Relaxed structures: Ca2InGaN2

Hydrostatic pressure was applied to Ca2InGaN2. The atoms and the lattice relaxed at each pressure.

Ca2InGaN2 (P4mm), relaxed in AM05 (VASP):
{"group": "P4mm", "cell": {"a": 3.591, "c": 7.796}, "sites": [["Ca", "1a", 0, 0, 0.9994], ["Ca", "1b", 0.5, 0.5, 0.2819], ["Ga", "1b", 0.5, 0.5, 0.741], ["In", "1a", 0, 0, 0.5657], ["N", "1a", 0, 0, 0.2998], ["N", "1b", 0.5, 0.5, 0.9763]]}

Ca2InGaN2 (P4mm), relaxed in vdW-DF3-opt1 (Quantum ESPRESSO):
{"group": "P4mm", "cell": {"a": 3.587, "c": 7.795}, "sites": [["Ca", "1a", 0, 0, 0.9996], ["Ca", "1b", 0.5, 0.5, 0.2816], ["Ga", "1b", 0.5, 0.5, 0.7397], ["In", "1a", 0, 0, 0.5665], ["N", "1a", 0, 0, 0.2998], ["N", "1b", 0.5, 0.5, 0.9768]]}

Ca2InGaN2 (P4mm), relaxed in r2SCAN+SOC (our DFT code):
{"group": "P4mm", "cell": {"a": 3.612, "c": 7.832}, "sites": [["Ca", "1a", 0, 0, 0.9998], ["Ca", "1b", 0.5, 0.5, 0.2813], ["Ga", "1b", 0.5, 0.5, 0.7405], ["In", "1a", 0, 0, 0.5664], ["N", "1a", 0, 0, 0.3012], ["N", "1b", 0.5, 0.5, 0.9749]]}

Ca2InGaN2 (P4mm), relaxed in LDA (CP2K):
{"group": "P4mm", "cell": {"a": 3.552, "c": 7.711}, "sites": [["Ca", "1a", 0, 0, 0.9987], ["Ca", "1b", 0.5, 0.5, 0.2829], ["Ga", "1b", 0.5, 0.5, 0.7387], ["In", "1a", 0, 0, 0.5677], ["N", "1a", 0, 0, 0.2997], ["N", "1b", 0.5, 0.5, 0.9764]]}

Ca2InGaN2 (P4mm), at 3 GPa, relaxed in r2SCAN (our DFT code):
{"group": "P4mm", "cell": {"a": 3.564, "c": 7.77}, "sites": [["Ca", "1a", 0, 0, 0.9993], ["Ca", "1b", 0.5, 0.5, 0.282], ["Ga", "1b", 0.5, 0.5, 0.7395], ["In", "1a", 0, 0, 0.5671], ["N", "1a", 0, 0, 0.3012], ["N", "1b", 0.5, 0.5, 0.975]]}

Ca2InGaN2 (P4mm), at 3 GPa, relaxed in PBEsol (our DFT code):
{"group": "P4mm", "cell": {"a": 3.535, "c": 7.728}, "sites": [["Ca", "1a", 0, 0, 0.9991], ["Ca", "1b", 0.5, 0.5, 0.2824], ["Ga", "1b", 0.5, 0.5, 0.7394], ["In", "1a", 0, 0, 0.5668], ["N", "1a", 0, 0, 0.2998], ["N", "1b", 0.5, 0.5, 0.9766]]}

Ca2InGaN2 (P4mm), at 3 GPa, relaxed in AM05 (VASP):
{"group": "P4mm", "cell": {"a": 3.543, "c": 7.728}, "sites": [["Ca", "1a", 0, 0, 0.9987], ["Ca", "1b", 0.5, 0.5, 0.2829], ["Ga", "1b", 0.5, 0.5, 0.7399], ["In", "1a", 0, 0, 0.5665], ["N", "1a", 0, 0, 0.2997], ["N", "1b", 0.5, 0.5, 0.9764]]}

Ca2InGaN2 (P4mm), at 3 GPa, relaxed in vdW-DF3-opt1 (Quantum ESPRESSO):
{"group": "P4mm", "cell": {"a": 3.541, "c": 7.727}, "sites": [["Ca", "1a", 0, 0, 0.9989], ["Ca", "1b", 0.5, 0.5, 0.2826], ["Ga", "1b", 0.5, 0.5, 0.7387], ["In", "1a", 0, 0, 0.5673], ["N", "1a", 0, 0, 0.2998], ["N", "1b", 0.5, 0.5, 0.9768]]}

Ca2InGaN2 (P4mm), at 3 GPa, relaxed in r2SCAN+SOC (our DFT code):
{"group": "P4mm", "cell": {"a": 3.564, "c": 7.768}, "sites": [["Ca", "1a", 0, 0, 0.9992], ["Ca", "1b", 0.5, 0.5, 0.2821], ["Ga", "1b", 0.5, 0.5, 0.7394], ["In", "1a", 0, 0, 0.5672], ["N", "1a", 0, 0, 0.3012], ["N", "1b", 0.5, 0.5, 0.975]]}

Ca2InGaN2 (P4mm), at 3 GPa, relaxed in HSE06 (our DFT code):
{"group": "P4mm", "cell": {"a": 3.558, "c": 7.828}, "sites": [["Ca", "1a", 0, 0, 0.0009], ["Ca", "1b", 0.5, 0.5, 0.2803], ["Ga", "1b", 0.5, 0.5, 0.7416], ["In", "1a", 0, 0, 0.5645], ["N", "1a", 0, 0, 0.3018], ["N", "1b", 0.5, 0.5, 0.975]]}

Ca2InGaN2 (P4mm), at 6 GPa, relaxed in r2SCAN (our DFT code):
{"group": "P4mm", "cell": {"a": 3.524, "c": 7.712}, "sites": [["Ca", "1a", 0, 0, 0.9988], ["Ca", "1b", 0.5, 0.5, 0.2827], ["Ga", "1b", 0.5, 0.5, 0.7387], ["In", "1a", 0, 0, 0.5678], ["N", "1a", 0, 0, 0.3011], ["N", "1b", 0.5, 0.5, 0.9751]]}

Ca2InGaN2 (P4mm), at 6 GPa, relaxed in PBEsol (our DFT code):
{"group": "P4mm", "cell": {"a": 3.496, "c": 7.667}, "sites": [["Ca", "1a", 0, 0, 0.9985], ["Ca", "1b", 0.5, 0.5, 0.2832], ["Ga", "1b", 0.5, 0.5, 0.7386], ["In", "1a", 0, 0, 0.5674], ["N", "1a", 0, 0, 0.2996], ["N", "1b", 0.5, 0.5, 0.9768]]}

Ca2InGaN2 (P4mm), at 6 GPa, relaxed in AM05 (VASP):
{"group": "P4mm", "cell": {"a": 3.503, "c": 7.667}, "sites": [["Ca", "1a", 0, 0, 0.9982], ["Ca", "1b", 0.5, 0.5, 0.2836], ["Ga", "1b", 0.5, 0.5, 0.7391], ["In", "1a", 0, 0, 0.5671], ["N", "1a", 0, 0, 0.2995], ["N", "1b", 0.5, 0.5, 0.9766]]}

Ca2InGaN2 (P4mm), at 6 GPa, relaxed in vdW-DF3-opt1 (Quantum ESPRESSO):
{"group": "P4mm", "cell": {"a": 3.502, "c": 7.666}, "sites": [["Ca", "1a", 0, 0, 0.9983], ["Ca", "1b", 0.5, 0.5, 0.2833], ["Ga", "1b", 0.5, 0.5, 0.7378], ["In", "1a", 0, 0, 0.568], ["N", "1a", 0, 0, 0.2996], ["N", "1b", 0.5, 0.5, 0.977]]}

Ca2InGaN2 (P4mm), at 6 GPa, relaxed in r2SCAN+SOC (our DFT code):
{"group": "P4mm", "cell": {"a": 3.524, "c": 7.71}, "sites": [["Ca", "1a", 0, 0, 0.9988], ["Ca", "1b", 0.5, 0.5, 0.2827], ["Ga", "1b", 0.5, 0.5, 0.7386], ["In", "1a", 0, 0, 0.5678], ["N", "1a", 0, 0, 0.3011], ["N", "1b", 0.5, 0.5, 0.9751]]}

Ca2InGaN2 (P4mm), at 6 GPa, relaxed in HSE06 (our DFT code):
{"group": "P4mm", "cell": {"a": 3.518, "c": 7.769}, "sites": [["Ca", "1a", 0, 0, 0.0005], ["Ca", "1b", 0.5, 0.5, 0.2809], ["Ga", "1b", 0.5, 0.5, 0.7407], ["In", "1a", 0, 0, 0.5652], ["N", "1a", 0, 0, 0.3017], ["N", "1b", 0.5, 0.5, 0.9751]]}

Ca2InGaN2 (P4mm), at 9 GPa, relaxed in r2SCAN (our DFT code):
{"group": "P4mm", "cell": {"a": 3.49, "c": 7.659}, "sites": [["Ca", "1a", 0, 0, 0.9985], ["Ca", "1b", 0.5, 0.5, 0.2832], ["Ga", "1b", 0.5, 0.5, 0.738], ["In", "1a", 0, 0, 0.5683], ["N", "1a", 0, 0, 0.3009], ["N", "1b", 0.5, 0.5, 0.9753]]}

Ca2InGaN2 (P4mm), at 9 GPa, relaxed in PBEsol (our DFT code):
{"group": "P4mm", "cell": {"a": 3.463, "c": 7.612}, "sites": [["Ca", "1a", 0, 0, 0.9981], ["Ca", "1b", 0.5, 0.5, 0.2838], ["Ga", "1b", 0.5, 0.5, 0.7379], ["In", "1a", 0, 0, 0.5679], ["N", "1a", 0, 0, 0.2994], ["N", "1b", 0.5, 0.5, 0.977]]}

Ca2InGaN2 (P4mm), at 9 GPa, relaxed in AM05 (VASP):
{"group": "P4mm", "cell": {"a": 3.469, "c": 7.612}, "sites": [["Ca", "1a", 0, 0, 0.9977], ["Ca", "1b", 0.5, 0.5, 0.2842], ["Ga", "1b", 0.5, 0.5, 0.7384], ["In", "1a", 0, 0, 0.5676], ["N", "1a", 0, 0, 0.2993], ["N", "1b", 0.5, 0.5, 0.9768]]}

Ca2InGaN2 (P4mm), at 9 GPa, relaxed in vdW-DF3-opt1 (Quantum ESPRESSO):
{"group": "P4mm", "cell": {"a": 3.469, "c": 7.611}, "sites": [["Ca", "1a", 0, 0, 0.9979], ["Ca", "1b", 0.5, 0.5, 0.284], ["Ga", "1b", 0.5, 0.5, 0.7371], ["In", "1a", 0, 0, 0.5685], ["N", "1a", 0, 0, 0.2995], ["N", "1b", 0.5, 0.5, 0.9772]]}

Ca2InGaN2 (P4mm), at 9 GPa, relaxed in r2SCAN+SOC (our DFT code):
{"group": "P4mm", "cell": {"a": 3.489, "c": 7.656}, "sites": [["Ca", "1a", 0, 0, 0.9984], ["Ca", "1b", 0.5, 0.5, 0.2833], ["Ga", "1b", 0.5, 0.5, 0.7379], ["In", "1a", 0, 0, 0.5683], ["N", "1a", 0, 0, 0.3009], ["N", "1b", 0.5, 0.5, 0.9753]]}

Ca2InGaN2 (P4mm), at 9 GPa, relaxed in HSE06 (our DFT code):
{"group": "P4mm", "cell": {"a": 3.483, "c": 7.714}, "sites": [["Ca", "1a", 0, 0, 0.0001], ["Ca", "1b", 0.5, 0.5, 0.2815], ["Ga", "1b", 0.5, 0.5, 0.74], ["In", "1a", 0, 0, 0.5657], ["N", "1a", 0, 0, 0.3015], ["N", "1b", 0.5, 0.5, 0.9753]]}

Ca2InGaN2 (P4mm), at 9 GPa, relaxed in LDA (CP2K):
{"group": "P4mm", "cell": {"a": 3.443, "c": 7.543}, "sites": [["Ca", "1a", 0, 0, 0.997], ["Ca", "1b", 0.5, 0.5, 0.285], ["Ga", "1b", 0.5, 0.5, 0.7366], ["In", "1a", 0, 0, 0.5693], ["N", "1a", 0, 0, 0.2991], ["N", "1b", 0.5, 0.5, 0.977]]}
